Relaxed structures: NiCuZnAl

One point defect at a time was put into NiCuZnAl: Cu vacancy; Zn vacancy; Cu-on-Zn antisite. The perfect cell has 32 atoms. Its lattice was held, and the atoms relaxed.

NiCuZnAl (P4mm), relaxed in PBEsol:
{"group": "P4mm", "cell": {"a": 2.892, "c": 5.776}, "sites": [["Al", "1b", 0.5, 0.5, 0.7729], ["Cu", "1a", 0, 0, 0.5099], ["Ni", "1a", 0, 0, 0.0024], ["Zn", "1b", 0.5, 0.5, 0.2533]]}

A neutral Cu vacancy in NiCuZnAl (P4mm), 32-atom cell, relaxed in r2SCAN:
{"group": "I4mm", "cell": {"a": 8.181, "c": 11.614}, "sites": [["Al", "8d", 0, 0.2459, 0.1164], ["Al", "8d", 0, 0.2517, 0.6126], ["Cu", "2a", 0, 0, 0.7445], ["Cu", "4b", 0, 0.5, 0.2459], ["Cu", "8c", 0.2476, 0.2476, 0.7448], ["Ni", "2a", 0, 0, 0.5035], ["Ni", "2a", 0, 0, 0.9964], ["Ni", "4b", 0, 0.5, 0.4993], ["Ni", "8c", 0.2498, 0.2498, 0.9987], ["Zn", "8d", 0, 0.2412, 0.3699], ["Zn", "8d", 0, 0.2511, 0.8743]]}

A neutral Cu vacancy in NiCuZnAl (P4mm), 32-atom cell, relaxed in PBEsol:
{"group": "I4mm", "cell": {"a": 8.179, "c": 11.551}, "sites": [["Al", "8d", 0, 0.2454, 0.8832], ["Al", "8d", 0, 0.2521, 0.3873], ["Cu", "2a", 0, 0, 0.2553], ["Cu", "4b", 0, 0.5, 0.2534], ["Cu", "8c", 0.2474, 0.2474, 0.2549], ["Ni", "2a", 0, 0, 0.0044], ["Ni", "2a", 0, 0, 0.496], ["Ni", "4b", 0, 0.5, 0.0013], ["Ni", "8c", 0.2498, 0.2498, 0.0016], ["Zn", "8d", 0, 0.24, 0.6306], ["Zn", "8d", 0, 0.2511, 0.1258]]}

A neutral Zn vacancy in NiCuZnAl (P4mm), 32-atom cell, relaxed in r2SCAN:
{"group": "I4mm", "cell": {"a": 8.181, "c": 11.614}, "sites": [["Al", "2a", 0, 0, 0.1094], ["Al", "2a", 0, 0, 0.6072], ["Al", "4b", 0, 0.5, 0.116], ["Al", "8c", 0.2487, 0.2487, 0.1137], ["Cu", "8d", 0, 0.2379, 0.2497], ["Cu", "8d", 0, 0.2466, 0.7438], ["Ni", "8d", 0, 0.2519, 0.4984], ["Ni", "8d", 0, 0.2536, 0.9979], ["Zn", "2a", 0, 0, 0.8746], ["Zn", "4b", 0, 0.5, 0.3699], ["Zn", "8c", 0.2498, 0.2498, 0.3739]]}

A neutral Zn vacancy in NiCuZnAl (P4mm), 32-atom cell, relaxed in PBEsol:
{"group": "I4mm", "cell": {"a": 8.179, "c": 11.551}, "sites": [["Al", "2a", 0, 0, 0.1406], ["Al", "2a", 0, 0, 0.6453], ["Al", "4b", 0, 0.5, 0.133], ["Al", "8c", 0.2484, 0.2484, 0.1361], ["Cu", "8d", 0, 0.2356, 0.9987], ["Cu", "8d", 0, 0.245, 0.5064], ["Ni", "8d", 0, 0.253, 0.7522], ["Ni", "8d", 0, 0.2542, 0.2524], ["Zn", "2a", 0, 0, 0.375], ["Zn", "4b", 0, 0.5, 0.3813], ["Zn", "8c", 0.2497, 0.2497, 0.3762]]}

A neutral Cu-on-Zn antisite in NiCuZnAl (P4mm), 32-atom cell, relaxed in r2SCAN:
{"group": "I4mm", "cell": {"a": 8.181, "c": 11.614}, "sites": [["Al", "2a", 0, 0, 0.1151], ["Al", "2a", 0, 0, 0.6089], ["Al", "4b", 0, 0.5, 0.1143], ["Al", "8c", 0.25, 0.25, 0.6135], ["Cu", "2a", 0, 0, 0.372], ["Cu", "8d", 0, 0.248, 0.7447], ["Cu", "8d", 0, 0.2485, 0.2455], ["Ni", "8d", 0, 0.2499, 0.9991], ["Ni", "8d", 0, 0.2515, 0.4989], ["Zn", "2a", 0, 0, 0.8745], ["Zn", "4b", 0, 0.5, 0.3728], ["Zn", "8c", 0.2484, 0.2484, 0.3736]]}

A neutral Cu-on-Zn antisite in NiCuZnAl (P4mm), 32-atom cell, relaxed in PBEsol:
{"group": "I4mm", "cell": {"a": 8.179, "c": 11.551}, "sites": [["Al", "2a", 0, 0, 0.1346], ["Al", "2a", 0, 0, 0.6414], ["Al", "4b", 0, 0.5, 0.1355], ["Al", "8c", 0.25, 0.25, 0.6364], ["Cu", "2a", 0, 0, 0.8781], ["Cu", "8d", 0, 0.2478, 0.5049], ["Cu", "8d", 0, 0.2485, 0.0041], ["Ni", "8d", 0, 0.2499, 0.2512], ["Ni", "8d", 0, 0.2517, 0.7515], ["Zn", "2a", 0, 0, 0.3756], ["Zn", "4b", 0, 0.5, 0.3774], ["Zn", "8c", 0.2485, 0.2485, 0.8766]]}
